Relaxed structures: LaTaGe

Films of LaTaGe with (100) faces were cut to different thicknesses. Each has the bulk's composition, and bare surfaces. Indices refer to the conventional cell of the ordered crystal (P4/nmm). The in-plane lattice was held at the bulk's, and all atoms relaxed.

The (100) surface of LaTaGe (P4/nmm), 4.0 Å film, relaxed in r2SCAN:
6
Lattice="4.0783 0 0 0 8.446 0 0 0 15.0168" pbc="T T F"
La 2.039 2.881 6.422
Ta 0 8.23 6.615
Ge 2.039 6.531 6.688
Ge 0 1.915 8.328
Ta 2.039 0.216 8.402
La 0 5.565 8.595

The (100) surface of LaTaGe (P4/nmm), 4.0 Å film, relaxed in PBEsol:
6
Lattice="4.0333 0 0 0 8.3177 0 0 0 15.0168" pbc="T T F"
La 2.017 2.886 6.461
Ta 0 8.141 6.611
Ge 2.017 6.411 6.659
Ta 2.017 0.176 8.406
Ge 0 1.907 8.358
La 0 5.431 8.555

The (100) surface of LaTaGe (P4/nmm), 6.1 Å film, relaxed in r2SCAN:
9
Lattice="4.0783 0 0 0 8.446 0 0 0 17.0336" pbc="T T F"
La 2.039 2.672 6.254
Ge 2.039 6.709 6.508
Ta 0 0.029 6.694
Ta 2.039 0.083 8.517
Ge 0 2.08 8.517
La 0 5.464 8.517
Ta 0 0.029 10.339
Ge 2.039 6.709 10.526
La 2.039 2.672 10.78

The (100) surface of LaTaGe (P4/nmm), 6.1 Å film, relaxed in PBEsol:
9
Lattice="4.0333 0 0 0 8.3177 0 0 0 17.0336" pbc="T T F"
La 2.017 2.69 6.311
Ge 2.017 6.554 6.518
Ta 0 0.031 6.737
Ta 2.017 0.073 8.517
Ge 0 2.085 8.517
La 0 5.34 8.517
Ta 0 0.031 10.297
Ge 2.017 6.554 10.516
La 2.017 2.69 10.723

The (100) surface of LaTaGe (P4/nmm), 8.1 Å film, relaxed in r2SCAN:
12
Lattice="4.0783 0 0 0 8.446 0 0 0 19.0503" pbc="T T F"
La 2.039 2.501 6.27
Ge 2.039 6.755 6.434
Ta 0 8.379 6.775
La 0 5.426 8.28
Ta 2.039 0.056 8.636
Ge 0 2.006 8.564
Ta 0 8.39 10.415
Ge 2.039 6.44 10.486
La 2.039 3.02 10.771
Ta 2.039 0.067 12.275
Ge 0 1.691 12.616
La 0 5.945 12.781

The (100) surface of LaTaGe (P4/nmm), 8.1 Å film, relaxed in PBEsol:
12
Lattice="4.0333 0 0 0 8.3177 0 0 0 19.0503" pbc="T T F"
La 2.017 2.557 6.36
Ge 2.017 6.674 6.444
Ta 0 8.316 6.786
La 0 5.324 8.276
Ta 2.017 0.073 8.636
Ge 0 2.017 8.609
Ge 2.017 6.301 10.442
Ta 0 8.244 10.415
La 2.017 2.994 10.775
Ta 2.017 0.001 12.264
Ge 0 1.643 12.606
La 0 5.761 12.69

The (100) surface of LaTaGe (P4/nmm), 10.1 Å film, relaxed in r2SCAN:
15
Lattice="4.0783 0 0 0 8.446 0 0 0 21.0671" pbc="T T F"
La 2.039 2.545 6.271
Ge 2.039 6.761 6.433
Ta 0 8.398 6.739
La 0 5.506 8.349
Ge 0 1.987 8.516
Ta 2.039 0.078 8.644
Ta 0 0.049 10.534
La 2.039 3.085 10.534
Ge 2.039 6.549 10.534
Ta 2.039 0.078 12.423
Ge 0 1.987 12.551
La 0 5.506 12.718
Ta 0 8.398 14.328
Ge 2.039 6.761 14.634
La 2.039 2.545 14.796

The (100) surface of LaTaGe (P4/nmm), 10.1 Å film, relaxed in PBEsol:
15
Lattice="4.0333 0 0 0 8.3177 0 0 0 21.0671" pbc="T T F"
La 2.017 2.58 6.36
Ge 2.017 6.623 6.483
Ta 0 8.312 6.751
La 0 5.356 8.378
Ge 0 1.972 8.551
Ta 2.017 0.056 8.651
Ta 0 0.042 10.534
La 2.017 3.066 10.534
Ge 2.017 6.409 10.534
Ta 2.017 0.056 12.416
Ge 0 1.972 12.516
La 0 5.356 12.689
Ta 0 8.312 14.317
Ge 2.017 6.623 14.584
La 2.017 2.58 14.707
